Relaxed structures: Ag3CuIn8

One point defect at a time was put into Ag3CuIn8: Ag vacancy (site 3 of 3); Ag interstitial. The perfect cell has 24 atoms. Its lattice was held, and the atoms relaxed.

A neutral Ag vacancy (site 3 of 3) in Ag3CuIn8 (P422), 24-atom cell, relaxed in r2SCAN:
{"group": "I422", "cell": {"a": 9.668, "c": 11.122}, "sites": [["Ag", "2b", 0, 0, 0.5], ["Ag", "4c", 0, 0.5, 0], ["Ag", "4e", 0, 0, 0.237], ["Cu", "4d", 0, 0.5, 0.25], ["In", "16k", 0.0844, 0.2544, 0.6338], ["In", "16k", 0.0966, 0.249, 0.1206]]}

A neutral Ag vacancy (site 3 of 3) in Ag3CuIn8 (P422), 24-atom cell, relaxed in PBEsol:
{"group": "I422", "cell": {"a": 9.586, "c": 11.01}, "sites": [["Ag", "2b", 0, 0, 0.5], ["Ag", "4c", 0, 0.5, 0], ["Ag", "4e", 0, 0, 0.2384], ["Cu", "4d", 0, 0.5, 0.25], ["In", "16k", 0.0862, 0.2539, 0.6323], ["In", "16k", 0.0952, 0.2486, 0.1211]]}

A neutral Ag interstitial in Ag3CuIn8 (P422), 24-atom cell, relaxed in r2SCAN:
25
Lattice="0 6.8362 5.5609 0 -6.8362 5.5609 6.8362 0 -5.5609" pbc="T T T"
In 4.54 -0.93 -1.444
In 5.78 2.312 -1.407
Ag 3.497 -3.286 0.048
Ag 3.428 3.432 0.006
Ag 0.119 0.005 0.152
In 4.585 1.083 1.338
In 5.852 -2.31 1.441
In 2.458 -0.941 1.399
In 1.063 2.368 1.404
In 4.615 -5.745 1.514
In 5.872 4.538 1.472
Ag 3.493 3.53 2.75
Ag 3.38 -3.407 2.792
Cu 0.081 0.008 2.845
In 2.281 -5.744 4.152
In 0.399 -2.865 4.245
In 5.016 -1.329 4.168
Ag 2.342 -1.064 4.207
In 2.018 1.598 4.195
In 5.345 1.789 4.159
In 1.172 4.642 4.151
Ag 0.036 -0.031 5.57
In 2.411 -0.919 7.064
In 1.009 2.326 7.072
Cu 0.088 -0.017 8.3

A neutral Ag interstitial in Ag3CuIn8 (P422), 24-atom cell, relaxed in PBEsol:
25
Lattice="0 6.7784 5.5052 0 -6.7784 5.5052 6.7784 0 -5.5052" pbc="T T T"
In 4.507 -0.934 -1.412
In 5.743 2.306 -1.389
Ag 3.476 -3.264 0.048
Ag 3.402 3.409 0.008
Ag 0.111 0.025 0.142
In 4.522 1.067 1.324
In 5.798 -2.285 1.428
In 2.411 -0.96 1.384
In 1.059 2.355 1.405
In 5.814 4.501 1.441
In 4.552 -5.704 1.494
Ag 3.465 3.508 2.729
Ag 3.36 -3.379 2.771
Cu 0.074 0.004 2.817
In 2.283 -5.7 4.118
In 4.952 -1.277 4.12
In 2.051 1.557 4.15
In 5.312 1.8 4.11
In 1.149 4.588 4.125
In 0.413 -2.86 4.194
Ag 2.311 -1.068 4.164
Ag 0.035 -0.017 5.515
In 2.373 -0.936 6.988
In 1.016 2.316 6.979
Cu 0.095 -0.003 8.223
